Relaxed structures: ZnPbS2

Hydrostatic pressure was applied to ZnPbS2. The atoms and the lattice relaxed at each pressure.

ZnPbS2 (P4mm), unstable to distortion according to a learned potential, relaxed in rev-vdW-DF2 (VASP):
{"group": "P4mm", "cell": {"a": 4.851, "c": 3.855}, "sites": [["Pb", "1a", 0, 0, 0.3337], ["S", "2c", 0, 0.5, 0.8946], ["Zn", "1b", 0.5, 0.5, 0.8772]]}

ZnPbS2 (P4mm), at 1 GPa, relaxed in rev-vdW-DF2 (VASP):
{"group": "P4mm", "cell": {"a": 4.83, "c": 3.783}, "sites": [["Pb", "1a", 0, 0, 0.3542], ["S", "2c", 0, 0.5, 0.8854], ["Zn", "1b", 0.5, 0.5, 0.8751]]}

ZnPbS2 (P4mm), at 2 GPa, relaxed in rev-vdW-DF2 (VASP):
{"group": "P4mm", "cell": {"a": 4.812, "c": 3.738}, "sites": [["Pb", "1a", 0, 0, 0.3747], ["S", "2c", 0, 0.5, 0.8752], ["Zn", "1b", 0.5, 0.5, 0.8748]]}

ZnPbS2 (P4mm), at 3 GPa, relaxed in rev-vdW-DF2 (VASP):
{"group": "P4mm", "cell": {"a": 4.796, "c": 3.705}, "sites": [["Pb", "1a", 0, 0, 0.375], ["S", "2c", 0, 0.5, 0.8751], ["Zn", "1b", 0.5, 0.5, 0.8749]]}

ZnPbS2 (started in P4mm), at 4 GPa, relaxed in rev-vdW-DF2 (VASP):
{"group": "P4/mmm", "cell": {"a": 4.781, "c": 3.674}, "sites": [["Pb", "1a", 0, 0, 0], ["S", "2e", 0, 0.5, 0.5], ["Zn", "1d", 0.5, 0.5, 0.5]]}
